Relaxed structures: GaInAsSb

Biaxial strain was applied to GaInAsSb in the (0001) plane. Positive strain is tensile. Indices refer to the conventional cell of the ordered crystal (P3m1). The atoms and the rest of the lattice relaxed, so that the only stress is the imposed one.

GaInAsSb (P3m1), -0.75% biaxial strain in the (0001) plane, relaxed in PBE:
{"group": "P3m1", "cell": {"a": 4.352, "c": 21.605}, "sites": [["As", "1a", 0, 0, 0.1295], ["As", "1b", "1/3", "2/3", 0.2782], ["As", "1c", "2/3", "1/3", 0.4438], ["Ga", "1a", 0, 0, 0.0143], ["Ga", "1b", "1/3", "2/3", 0.1626], ["Ga", "1c", "2/3", "1/3", 0.8479], ["In", "1a", 0, 0, 0.4855], ["In", "1b", "1/3", "2/3", 0.6734], ["In", "1c", "2/3", "1/3", 0.3195], ["Sb", "1a", 0, 0, 0.6182], ["Sb", "1b", "1/3", "2/3", 0.8051], ["Sb", "1c", "2/3", "1/3", 0.9718]]}

GaInAsSb (P3m1), +0.75% biaxial strain in the (0001) plane, relaxed in PBE:
{"group": "P3m1", "cell": {"a": 4.418, "c": 21.445}, "sites": [["As", "1a", 0, 0, 0.1299], ["As", "1b", "1/3", "2/3", 0.2791], ["As", "1c", "2/3", "1/3", 0.4445], ["Ga", "1a", 0, 0, 0.0138], ["Ga", "1b", "1/3", "2/3", 0.1626], ["Ga", "1c", "2/3", "1/3", 0.8472], ["In", "1a", 0, 0, 0.485], ["In", "1b", "1/3", "2/3", 0.6724], ["In", "1c", "2/3", "1/3", 0.3192], ["Sb", "1a", 0, 0, 0.6189], ["Sb", "1b", "1/3", "2/3", 0.8053], ["Sb", "1c", "2/3", "1/3", 0.9722]]}

GaInAsSb (P3m1), +1.5% biaxial strain in the (0001) plane, relaxed in PBE:
{"group": "P3m1", "cell": {"a": 4.451, "c": 21.369}, "sites": [["As", "1a", 0, 0, 0.1301], ["As", "1b", "1/3", "2/3", 0.2795], ["As", "1c", "2/3", "1/3", 0.4448], ["Ga", "1a", 0, 0, 0.0135], ["Ga", "1b", "1/3", "2/3", 0.1626], ["Ga", "1c", "2/3", "1/3", 0.8468], ["In", "1a", 0, 0, 0.4848], ["In", "1b", "1/3", "2/3", 0.6719], ["In", "1c", "2/3", "1/3", 0.319], ["Sb", "1a", 0, 0, 0.6192], ["Sb", "1b", "1/3", "2/3", 0.8054], ["Sb", "1c", "2/3", "1/3", 0.9723]]}

GaInAsSb (P3m1), +1.5% biaxial strain in the (0001) plane, other dimensions held, relaxed in PBE:
{"group": "P3m1", "cell": {"a": 4.451, "c": 21.524}, "sites": [["As", "1a", 0, 0, 0.1299], ["As", "1b", "1/3", "2/3", 0.2793], ["As", "1c", "2/3", "1/3", 0.4446], ["Ga", "1a", 0, 0, 0.0137], ["Ga", "1b", "1/3", "2/3", 0.1627], ["Ga", "1c", "2/3", "1/3", 0.847], ["In", "1a", 0, 0, 0.485], ["In", "1b", "1/3", "2/3", 0.6721], ["In", "1c", "2/3", "1/3", 0.3192], ["Sb", "1a", 0, 0, 0.6191], ["Sb", "1b", "1/3", "2/3", 0.8052], ["Sb", "1c", "2/3", "1/3", 0.9722]]}
